Relaxed structures: NaAuC2

In NaAuC2, a fraction x of the Na atoms was replaced by K. Every composition used one cell of 12 atoms with 3 of these sites, and the atoms and the lattice relaxed.

NaAuC2 (P4/mmm), relaxed in PBEsol (VASP):
{"group": "P4/mmm", "cell": {"a": 3.717, "c": 5.185}, "sites": [["Au", "1d", 0.5, 0.5, 0.5], ["C", "2h", 0.5, 0.5, 0.1203], ["Na", "1a", 0, 0, 0]]}

NaAuC2 (P4/mmm), relaxed in SOGGA (VASP):
{"group": "P4/mmm", "cell": {"a": 3.699, "c": 5.178}, "sites": [["Au", "1d", 0.5, 0.5, 0.5], ["C", "2h", 0.5, 0.5, 0.1206], ["Na", "1a", 0, 0, 0]]}

NaAuC2 (started in P4/mmm), relaxed in r2SCAN (GPAW):
{"group": "C2/m", "cell": {"a": 5.274, "b": 5.274, "c": 5.233, "beta": 90.03}, "sites": [["Au", "2d", 0, 0.5, 0.5], ["C", "4i", 0, 0.5, 0.8817], ["Na", "2a", 0, 0, 0]]}

KNa2Au3C6 (C2/m), relaxed in PBEsol (VASP):
{"group": "C2/m", "cell": {"a": 11.595, "b": 5.61, "c": 7.625, "beta": 105.91}, "sites": [["Au", "2c", 0, 0, 0.5], ["Au", "4i", 0.1571, 0.5, 0.8152], ["C", "4i", 0.0374, 0.5, 0.9547], ["C", "4i", 0.1346, 0, 0.3893], ["C", "4i", 0.2178, 0, 0.3144], ["K", "2a", 0, 0, 0], ["Na", "4i", 0.1641, 0.5, 0.3327]]}

KNa2Au3C6 (C2/m), relaxed in SOGGA (VASP):
{"group": "C2/m", "cell": {"a": 11.566, "b": 5.585, "c": 7.612, "beta": 106.04}, "sites": [["Au", "2c", 0, 0, 0.5], ["Au", "4i", 0.1566, 0.5, 0.8143], ["C", "4i", 0.0373, 0.5, 0.9543], ["C", "4i", 0.1346, 0, 0.3895], ["C", "4i", 0.2182, 0, 0.3148], ["K", "2a", 0, 0, 0], ["Na", "4i", 0.1639, 0.5, 0.3324]]}

KNa2Au3C6 (C2/m), relaxed in r2SCAN (GPAW):
{"group": "C2/m", "cell": {"a": 11.682, "b": 5.626, "c": 7.671, "beta": 106.26}, "sites": [["Au", "2c", 0, 0, 0.5], ["Au", "4i", 0.158, 0.5, 0.8168], ["C", "4i", 0.0372, 0.5, 0.9562], ["C", "4i", 0.1354, 0, 0.3889], ["C", "4i", 0.2169, 0, 0.3146], ["K", "2a", 0, 0, 0], ["Na", "4i", 0.1648, 0.5, 0.3314]]}

KNa2Au3C6 (C2/m), relaxed in LDA (SIESTA):
{"group": "C2/m", "cell": {"a": 11.395, "b": 5.381, "c": 7.569, "beta": 108.19}, "sites": [["Au", "2c", 0, 0, 0.5], ["Au", "4i", 0.1573, 0.5, 0.8161], ["C", "4i", 0.0386, 0.5, 0.9553], ["C", "4i", 0.1342, 0, 0.3896], ["C", "4i", 0.2189, 0, 0.3142], ["K", "2a", 0, 0, 0], ["Na", "4i", 0.165, 0.5, 0.3286]]}

K2NaAu3C6 (C2/m), relaxed in PBEsol (VASP):
{"group": "C2/m", "cell": {"a": 11.738, "b": 5.819, "c": 7.771, "beta": 103.46}, "sites": [["Au", "2d", 0, 0.5, 0.5], ["Au", "4i", 0.1764, 0, 0.8525], ["C", "4i", 0.0427, 0, 0.965], ["C", "4i", 0.1162, 0.5, 0.3543], ["C", "4i", 0.1942, 0.5, 0.269], ["K", "4i", 0.1674, 0, 0.3406], ["Na", "2b", 0, 0.5, 0]]}

KAuC2 (P4/mmm), relaxed in PBEsol (VASP):
{"group": "P4/mmm", "cell": {"a": 4.23, "c": 5.178}, "sites": [["Au", "1d", 0.5, 0.5, 0.5], ["C", "2h", 0.5, 0.5, 0.1205], ["K", "1a", 0, 0, 0]]}

KAuC2 (started in P4/mmm), relaxed in LDA (SIESTA):
{"group": "C2/m", "cell": {"a": 5.742, "b": 5.739, "c": 5.175, "beta": 90.09}, "sites": [["Au", "2d", 0, 0.5, 0.5], ["C", "4i", 0, 0.5, 0.1222], ["K", "2a", 0, 0, 0]]}
